Relaxed structures: CdSn5S6

Biaxial strain was applied to CdSn5S6 in the (010) plane. Positive strain is tensile. Indices refer to the conventional cell of the ordered crystal (Pm). The atoms and the rest of the lattice relaxed, so that the only stress is the imposed one.

CdSn5S6 (Pm), relaxed in r2SCAN+rVV10:
{"group": "Pm", "cell": {"a": 5.955, "b": 3.999, "c": 12.082, "beta": 99.27}, "sites": [["Cd", "1b", 0.7605, 0.5, 0.2896], ["S", "1a", 0.6629, 0, 0.1127], ["S", "1a", 0.7861, 0, 0.7627], ["S", "1a", 0.8965, 0, 0.4195], ["S", "1b", 0.1191, 0.5, 0.9825], ["S", "1b", 0.2156, 0.5, 0.6545], ["S", "1b", 0.3323, 0.5, 0.3167], ["Sn", "1a", 0.2137, 0, 0.1343], ["Sn", "1a", 0.2317, 0, 0.804], ["Sn", "1a", 0.3312, 0, 0.4656], ["Sn", "1b", 0.6791, 0.5, 0.95], ["Sn", "1b", 0.7713, 0.5, 0.608]]}

CdSn5S6 (Pm), -1.5% biaxial strain in the (010) plane, relaxed in r2SCAN+rVV10:
{"group": "Pm", "cell": {"a": 5.864, "b": 4.034, "c": 11.899, "beta": 99.25}, "sites": [["Cd", "1b", 0.763, 0.5, 0.2866], ["S", "1a", 0.6685, 0, 0.1128], ["S", "1a", 0.7832, 0, 0.7631], ["S", "1a", 0.8899, 0, 0.4215], ["S", "1b", 0.1243, 0.5, 0.9826], ["S", "1b", 0.2181, 0.5, 0.6547], ["S", "1b", 0.3259, 0.5, 0.3173], ["Sn", "1a", 0.2142, 0, 0.1359], ["Sn", "1a", 0.2337, 0, 0.8058], ["Sn", "1a", 0.3302, 0, 0.4684], ["Sn", "1b", 0.68, 0.5, 0.9459], ["Sn", "1b", 0.7691, 0.5, 0.6054]]}

CdSn5S6 (Pm), -1.5% biaxial strain in the (010) plane, relaxed in rVV10:
{"group": "Pm", "cell": {"a": 5.938, "b": 4.125, "c": 12.178, "beta": 98.32}, "sites": [["Cd", "1b", 0.7558, 0.5, 0.2884], ["S", "1a", 0.6921, 0, 0.1164], ["S", "1a", 0.7771, 0, 0.7657], ["S", "1a", 0.8688, 0, 0.4229], ["S", "1b", 0.1462, 0.5, 0.9807], ["S", "1b", 0.2155, 0.5, 0.6502], ["S", "1b", 0.3106, 0.5, 0.3135], ["Sn", "1a", 0.2234, 0, 0.1347], ["Sn", "1a", 0.2349, 0, 0.8019], ["Sn", "1a", 0.3108, 0, 0.4655], ["Sn", "1b", 0.701, 0.5, 0.9511], ["Sn", "1b", 0.7638, 0.5, 0.6089]]}

CdSn5S6 (Pm), -0.75% biaxial strain in the (010) plane, relaxed in r2SCAN+rVV10:
{"group": "Pm", "cell": {"a": 5.909, "b": 4.016, "c": 11.99, "beta": 99.25}, "sites": [["Cd", "1b", 0.7617, 0.5, 0.2881], ["S", "1a", 0.6657, 0, 0.1128], ["S", "1a", 0.7846, 0, 0.7629], ["S", "1a", 0.8932, 0, 0.4205], ["S", "1b", 0.1217, 0.5, 0.9825], ["S", "1b", 0.2169, 0.5, 0.6546], ["S", "1b", 0.3291, 0.5, 0.317], ["Sn", "1a", 0.2138, 0, 0.1351], ["Sn", "1a", 0.2328, 0, 0.8049], ["Sn", "1a", 0.3308, 0, 0.467], ["Sn", "1b", 0.6796, 0.5, 0.9479], ["Sn", "1b", 0.7702, 0.5, 0.6067]]}

CdSn5S6 (Pm), -0.75% biaxial strain in the (010) plane, relaxed in rVV10:
{"group": "Pm", "cell": {"a": 5.983, "b": 4.104, "c": 12.271, "beta": 98.32}, "sites": [["Cd", "1b", 0.7539, 0.5, 0.2896], ["S", "1a", 0.6907, 0, 0.1167], ["S", "1a", 0.7785, 0, 0.7659], ["S", "1a", 0.8714, 0, 0.4223], ["S", "1b", 0.1443, 0.5, 0.9804], ["S", "1b", 0.2137, 0.5, 0.6498], ["S", "1b", 0.313, 0.5, 0.3132], ["Sn", "1a", 0.224, 0, 0.1338], ["Sn", "1a", 0.234, 0, 0.801], ["Sn", "1a", 0.3106, 0, 0.4642], ["Sn", "1b", 0.7015, 0.5, 0.9528], ["Sn", "1b", 0.7644, 0.5, 0.6102]]}

CdSn5S6 (Pm), +0.75% biaxial strain in the (010) plane, relaxed in r2SCAN+rVV10:
{"group": "Pm", "cell": {"a": 5.998, "b": 3.984, "c": 12.171, "beta": 99.25}, "sites": [["Cd", "1b", 0.7601, 0.5, 0.291], ["S", "1a", 0.6595, 0, 0.1125], ["S", "1a", 0.7873, 0, 0.7624], ["S", "1a", 0.9003, 0, 0.4183], ["S", "1b", 0.1159, 0.5, 0.9826], ["S", "1b", 0.2146, 0.5, 0.6545], ["S", "1b", 0.3359, 0.5, 0.3164], ["Sn", "1a", 0.2127, 0, 0.1336], ["Sn", "1a", 0.2306, 0, 0.8031], ["Sn", "1a", 0.3324, 0, 0.4641], ["Sn", "1b", 0.678, 0.5, 0.9521], ["Sn", "1b", 0.7727, 0.5, 0.6094]]}

CdSn5S6 (Pm), +0.75% biaxial strain in the (010) plane, relaxed in rVV10:
{"group": "Pm", "cell": {"a": 6.074, "b": 4.068, "c": 12.457, "beta": 98.32}, "sites": [["Cd", "1b", 0.7508, 0.5, 0.2924], ["S", "1a", 0.6856, 0, 0.1164], ["S", "1a", 0.7815, 0, 0.7657], ["S", "1a", 0.8774, 0, 0.4206], ["S", "1b", 0.1395, 0.5, 0.9805], ["S", "1b", 0.2107, 0.5, 0.6496], ["S", "1b", 0.3186, 0.5, 0.3128], ["Sn", "1a", 0.2252, 0, 0.1321], ["Sn", "1a", 0.2321, 0, 0.7991], ["Sn", "1a", 0.3111, 0, 0.4616], ["Sn", "1b", 0.7014, 0.5, 0.9564], ["Sn", "1b", 0.7662, 0.5, 0.6127]]}

CdSn5S6 (Pm), +1.5% biaxial strain in the (010) plane, relaxed in r2SCAN+rVV10:
{"group": "Pm", "cell": {"a": 6.042, "b": 3.97, "c": 12.262, "beta": 99.25}, "sites": [["Cd", "1b", 0.7596, 0.5, 0.2925], ["S", "1a", 0.6563, 0, 0.1123], ["S", "1a", 0.7886, 0, 0.762], ["S", "1a", 0.9041, 0, 0.4171], ["S", "1b", 0.1128, 0.5, 0.9829], ["S", "1b", 0.2135, 0.5, 0.6546], ["S", "1b", 0.3395, 0.5, 0.3161], ["Sn", "1a", 0.212, 0, 0.1329], ["Sn", "1a", 0.2294, 0, 0.8022], ["Sn", "1a", 0.3333, 0, 0.4625], ["Sn", "1b", 0.677, 0.5, 0.9542], ["Sn", "1b", 0.7741, 0.5, 0.6106]]}

CdSn5S6 (Pm), +1.5% biaxial strain in the (010) plane, relaxed in rVV10:
{"group": "Pm", "cell": {"a": 6.119, "b": 4.052, "c": 12.549, "beta": 98.32}, "sites": [["Cd", "1b", 0.7495, 0.5, 0.2938], ["S", "1a", 0.6828, 0, 0.1162], ["S", "1a", 0.783, 0, 0.7654], ["S", "1a", 0.8806, 0, 0.4197], ["S", "1b", 0.1368, 0.5, 0.9807], ["S", "1b", 0.2094, 0.5, 0.6496], ["S", "1b", 0.3216, 0.5, 0.3127], ["Sn", "1a", 0.2255, 0, 0.1313], ["Sn", "1a", 0.2309, 0, 0.7983], ["Sn", "1a", 0.3115, 0, 0.4603], ["Sn", "1b", 0.7011, 0.5, 0.9581], ["Sn", "1b", 0.7674, 0.5, 0.6139]]}

CdSn5S6 (Pm), +1.5% biaxial strain in the (010) plane, other dimensions held, relaxed in r2SCAN+rVV10:
{"group": "Pm", "cell": {"a": 6.042, "b": 3.999, "c": 12.262, "beta": 99.25}, "sites": [["Cd", "1b", 0.7593, 0.5, 0.2936], ["S", "1a", 0.6569, 0, 0.1118], ["S", "1a", 0.7886, 0, 0.7616], ["S", "1a", 0.9034, 0, 0.4165], ["S", "1b", 0.1133, 0.5, 0.9832], ["S", "1b", 0.2133, 0.5, 0.6548], ["S", "1b", 0.3387, 0.5, 0.316], ["Sn", "1a", 0.2131, 0, 0.1324], ["Sn", "1a", 0.2291, 0, 0.8018], ["Sn", "1a", 0.3325, 0, 0.4619], ["Sn", "1b", 0.6777, 0.5, 0.955], ["Sn", "1b", 0.7741, 0.5, 0.6113]]}

CdSn5S6 (Pm), +1.5% biaxial strain in the (010) plane, other dimensions held, relaxed in rVV10:
{"group": "Pm", "cell": {"a": 6.119, "b": 4.086, "c": 12.549, "beta": 98.32}, "sites": [["Cd", "1b", 0.7493, 0.5, 0.295], ["S", "1a", 0.6828, 0, 0.1154], ["S", "1a", 0.7822, 0, 0.7646], ["S", "1a", 0.8804, 0, 0.419], ["S", "1b", 0.1372, 0.5, 0.9811], ["S", "1b", 0.2095, 0.5, 0.6499], ["S", "1b", 0.3217, 0.5, 0.3129], ["Sn", "1a", 0.2265, 0, 0.131], ["Sn", "1a", 0.2298, 0, 0.7979], ["Sn", "1a", 0.3114, 0, 0.46], ["Sn", "1b", 0.7015, 0.5, 0.9589], ["Sn", "1b", 0.7676, 0.5, 0.6144]]}
